Monoclinic NiAsVO5 from first principles

The starting structure is that of V2PO5 (C2/c), with the V on one of its sites replaced by Ni, and P replaced by As.

Method
VASP relaxed the atoms and the lattice in PBE+U, with PBE PAW potentials (O, V_pv, Ni_pv, As), a 520 eV cutoff, Gaussian smearing of 0.05 eV, U = 3.25 eV on V d, U = 6.2 eV on Ni d and 5×5×4 k-points along the computed cell's own vectors. r2SCAN was run once at that geometry, with no U, from the same starting spins. The spins are collinear and spin–orbit coupling is left out, so no moment has an orbital part. An atom's moment is the part within a sphere round it, so the atoms' moments needn't add up to the cell's. In a test, such moments on V to Ni lay typically 0.2 to 0.4 μB from measured ordered moments. In a test, a search of spin orders like the one below ended with antiparallel spins for three in four known antiferromagnets, and with parallel ones for seven in eight ferromagnets.

Computing times, on virtual CPUs of a shared server
Method | k-points | Work | Runs | Total CPU time
PBE+U (VASP) | 5×5×4 | 1 cell of 16 atoms, relaxed | 5 | 2.6 h
r2SCAN (VASP) | 5×5×4 | 1 cell of 16 atoms, fixed geometry | 1 | 39 min
A total includes any relaxation, mostly from another method's geometry, and further runs for band edges, spin states, other properties or references, whose cells and meshes can differ.

The PBE+U formation energy is against the pure elements, each relaxed by the same method but with no U on V or Ni. It includes the fitted corrections of Wang et al. (2021) that the Materials Project uses: −0.687 eV for each O, −1.700 eV for each V and −2.541 eV for each Ni. In a test on known compounds, such values lay typically 0.05 eV per atom from measured enthalpies, and over 0.18 in one case of ten. It doesn't show whether the crystal is stable against other compounds.

Results
Net spin moment of the 16-atom cell: PBE+U gives 8.00 μB, r2SCAN gives 8.00 μB
Formation energy: PBE+U gives −1.873 eV/atom
Volume: PBE+U gives 12.23 Å³ per atom

In PBE+U the state given has parallel spins, and a gap at the computed k-points. Its spins started with sizes of 3 μB on V and 3 μB on Ni. The crystal was first relaxed from a start with parallel spins, and two other patterns of signs were then tried at that geometry. The first state is the one given. The nearest other had antiparallel spins that cancel, and lay 7 meV per atom of Ni or V above it. So small a difference leaves the true order open. The relaxation kept the symmetry of the atoms and their starting spins. Any distortions of under 0.02 Å were then averaged out.

Structure
The crystal is monoclinic, C2/c (No. 15), with a = 7.836 Å, b = 7.968 Å, c = 7.347 Å, β = 121.5°. These and the sites are of the conventional cell, and the computed one has 16 atoms.

Element | Site | Position | Spin moment in PBE+U (μB) | Spin moment in r2SCAN (μB)
O | 4e | 0, 0.1061, 1/4 | 0.04 | 0.08
O | 8f | 0.0284, 0.7427, 0.0767 | 0.03 | 0.05
O | 8f | 0.2996, 0.0145, 0.6347 | 0.01 | 0.03
V | 4a | 0, 0, 0 | 1.91 | 1.87
Ni | 4d | 1/4, 3/4, 0 | 1.80 | 1.69
As | 4e | 0, 0.6201, 1/4 | 0.03 | 0.03